Crystal record: Mg3HgSi2O8 (R-3m)

Mg3HgSi2O8 was modelled from Mg3ZnSi2O8 (R-3m; itself made from Mg2SiO4 by substitution) by replacing Zn by Hg.

PBE: plane-wave DFT (VASP), gave the structure
MACE-MPA-0: machine-learned potential, relaxed for itself
LAK: meta-GGA DFT (VASP), at the PBE geometry

Computing times, on virtual CPUs of a shared server
Method | k-points | One run
PBE (VASP) | 7×7×7 | 3.6 min on 2 CPUs
LAK (VASP) | 7×7×7 | 7.8 min on 8 CPUs
MACE-MPA-0 | n/a | under 1 s on 1 CPU
One run is the wall time to compute the 14-atom cell from scratch, at fixed geometry with those k-points, plus any analysis of its bands, orbitals and charges, which differs between methods.

Spin-orbit coupling is left out of the properties listed below, though the crystal holds Hg.

data_Mg3HgSi2O8
_symmetry_space_group_name_H-M 'R-3m'
_symmetry_Int_Tables_number 166
_cell_length_a 6.032
_cell_length_b 6.032
_cell_length_c 14.175
_cell_angle_alpha 90
_cell_angle_beta 90
_cell_angle_gamma 120
loop_
_atom_site_label
_atom_site_fract_x
_atom_site_fract_y
_atom_site_fract_z
O1 0.1845 0.3691 0.0879
O2 0 0 0.2572
Mg1 0 0.5 0.5
Si1 0 0 0.3774
Hg1 0 0 0

Mg has 6 O at 2.15 to 2.16 Å; Si has 4 O at 1.67 to 1.70 Å; Hg has 6 O at 2.30 Å.

Property | Method and value
Band gap (eV) | PBE gives 1.44, LAK gives 2.21
Formation energy (eV/atom) | PBE gives −2.290, MACE-MPA-0 gives −2.442
Volume per atom (Å³) | PBE gives 10.64, MACE-MPA-0 gives 10.70
Bulk modulus (GPa) | MACE-MPA-0 gives 167
Harmonic-mean electron mass (m_e) | PBE gives 0.301

In PBE the gap is direct; the valence edge is mainly O p; the conduction edge is mainly Hg s and O s.

At 0 K, MACE-MPA-0 finds no imaginary vibration at the zone centre.